Relaxed structures: Rh3Cu

Films of Rh3Cu were cut with (10-10) or (11-20) faces. Each has the bulk's composition, and bare surfaces. Indices refer to the conventional cell of the ordered crystal (R-3m). On the cubic axes of the simpler crystal in which Cu and Rh aren't told apart, (10-10) is of the type {211} and (11-20) is of the type {110}. The in-plane lattice was held at the bulk's, and all atoms relaxed.

The (10-10) surface of Rh3Cu (R-3m), 7.7 Å film, relaxed in r2SCAN:
40
Lattice="2.6763 0 0 0 25.6927 0 0 0 19.9149" pbc="T T F"
Rh 1.338 10.623 6.531
Rh 1.338 17.049 6.603
Rh 1.338 23.462 6.635
Cu 1.338 4.182 6.781
Rh 0 8.545 7.298
Rh 0 14.956 7.34
Rh 0 2.089 7.412
Cu 0 21.394 7.363
Rh 1.338 6.417 7.97
Cu 1.338 12.85 7.961
Rh 1.338 19.323 8.012
Rh 1.338 25.643 8.013
Rh 0 10.792 8.759
Rh 0 17.174 8.827
Cu 0 4.28 8.86
Rh 0 23.513 8.889
Rh 1.338 8.584 9.576
Rh 1.338 14.931 9.616
Cu 1.338 21.407 9.622
Rh 1.338 2.165 9.652
Rh 0 6.399 10.263
Cu 0 12.85 10.293
Rh 0 19.326 10.299
Rh 0 25.673 10.339
Rh 1.338 10.744 11.026
Cu 1.338 4.284 11.055
Rh 1.338 17.083 11.088
Rh 1.338 23.465 11.156
Rh 0 2.147 11.945
Rh 0 8.614 11.901
Rh 0 14.934 11.903
Cu 0 21.407 11.954
Rh 1.338 6.476 12.503
Rh 1.338 0.019 12.617
Cu 1.338 12.863 12.552
Rh 1.338 19.301 12.575
Cu 0 4.382 13.134
Rh 0 10.795 13.28
Rh 0 17.208 13.312
Rh 0 23.633 13.384

The (10-10) surface of Rh3Cu (R-3m), 7.7 Å film, relaxed in PBEsol:
40
Lattice="2.6615 0 0 0 25.5911 0 0 0 19.9149" pbc="T T F"
Rh 1.331 10.599 6.556
Rh 1.331 16.992 6.615
Rh 1.331 23.376 6.642
Cu 1.331 4.178 6.787
Rh 0 8.524 7.316
Rh 0 14.906 7.348
Rh 0 2.09 7.413
Cu 0 21.309 7.368
Rh 1.331 6.4 7.984
Cu 1.331 12.801 7.976
Rh 1.331 19.237 8.017
Rh 1.331 25.548 8.02
Rh 0 10.74 8.777
Rh 0 17.097 8.83
Cu 0 4.266 8.864
Rh 0 23.423 8.88
Rh 1.331 2.149 9.646
Rh 1.331 8.549 9.581
Rh 1.331 14.878 9.618
Cu 1.331 21.321 9.618
Rh 0 6.381 10.269
Cu 0 12.8 10.297
Rh 0 19.243 10.297
Rh 0 25.573 10.334
Rh 1.331 10.698 11.035
Cu 1.331 4.264 11.05
Rh 1.331 17.025 11.085
Rh 1.331 23.381 11.138
Rh 0 2.131 11.931
Rh 0 8.573 11.895
Rh 0 14.884 11.897
Cu 0 21.321 11.939
Rh 1.331 6.441 12.502
Cu 1.331 12.812 12.546
Rh 1.331 0.007 12.599
Rh 1.331 19.216 12.567
Cu 0 4.353 13.128
Rh 0 10.745 13.273
Rh 0 17.13 13.3
Rh 0 23.522 13.359

The (11-20) surface of Rh3Cu (R-3m), 13.3 Å film, relaxed in r2SCAN:
40
Lattice="8.7025 -0.0024 0 -0.8218 4.5621 0 0 0 24.9769" pbc="T T F"
Rh 1.972 1.157 6.568
Rh -0.411 2.281 6.574
Rh 5.909 3.403 6.568
Cu 4.351 -0.001 6.667
Rh 0 0 7.766
Rh 6.286 1.123 7.784
Cu 3.94 2.28 7.818
Rh 1.595 3.437 7.784
Rh 1.993 1.148 9.142
Rh 5.888 3.412 9.142
Cu 4.351 -0.001 9.199
Rh -0.411 2.281 9.157
Rh 0 0 10.497
Rh 6.284 1.13 10.494
Cu 3.94 2.28 10.49
Rh 1.597 3.43 10.494
Cu 4.351 -0.001 11.829
Rh 2.007 1.151 11.815
Rh -0.411 2.281 11.81
Rh 5.873 3.408 11.815
Cu 3.94 2.28 13.148
Rh 0 0 13.167
Rh 6.284 1.127 13.162
Rh 1.596 3.432 13.162
Cu 4.351 -0.001 14.487
Rh 2.008 1.149 14.483
Rh -0.411 2.281 14.48
Rh 5.873 3.411 14.483
Rh 0 0 15.82
Rh 6.298 1.131 15.835
Cu 3.94 2.28 15.777
Rh 1.582 3.429 15.835
Cu 4.351 -0.001 17.159
Rh 2.006 1.156 17.193
Rh -0.411 2.281 17.211
Rh 5.875 3.404 17.193
Cu 3.94 2.28 18.31
Rh 0 0 18.403
Rh 6.32 1.122 18.409
Rh 1.561 3.438 18.409

The (11-20) surface of Rh3Cu (R-3m), 13.3 Å film, relaxed in PBEsol:
40
Lattice="8.6676 0 0 -0.8173 4.5369 0 0 0 24.9769" pbc="T T F"
Rh 1.964 1.152 6.598
Rh -0.409 2.268 6.606
Rh 5.887 3.385 6.598
Cu 4.334 0 6.692
Rh 0 0 7.799
Rh 6.267 1.116 7.81
Cu 3.925 2.268 7.842
Rh 1.584 3.421 7.81
Cu 4.334 0 9.216
Rh 1.984 1.143 9.162
Rh -0.409 2.268 9.178
Rh 5.867 3.394 9.162
Rh 0 0 10.507
Rh 6.262 1.125 10.505
Cu 3.925 2.268 10.5
Rh 1.588 3.412 10.505
Cu 4.334 0 11.833
Rh 1.996 1.145 11.818
Rh -0.409 2.268 11.814
Rh 5.854 3.391 11.818
Cu 3.925 2.268 13.144
Rh 0 0 13.163
Rh 6.263 1.123 13.159
Rh 1.588 3.414 13.159
Cu 4.334 0 14.477
Rh 1.997 1.143 14.472
Rh -0.409 2.268 14.47
Rh 5.853 3.394 14.472
Rh 0 0 15.799
Rh 6.275 1.126 15.815
Cu 3.925 2.268 15.761
Rh 1.575 3.411 15.815
Cu 4.334 0 17.135
Rh 1.992 1.152 17.167
Rh -0.409 2.268 17.178
Rh 5.858 3.385 17.167
Cu 3.925 2.268 18.285
Rh 0 0 18.371
Rh 6.295 1.116 18.379
Rh 1.555 3.421 18.379
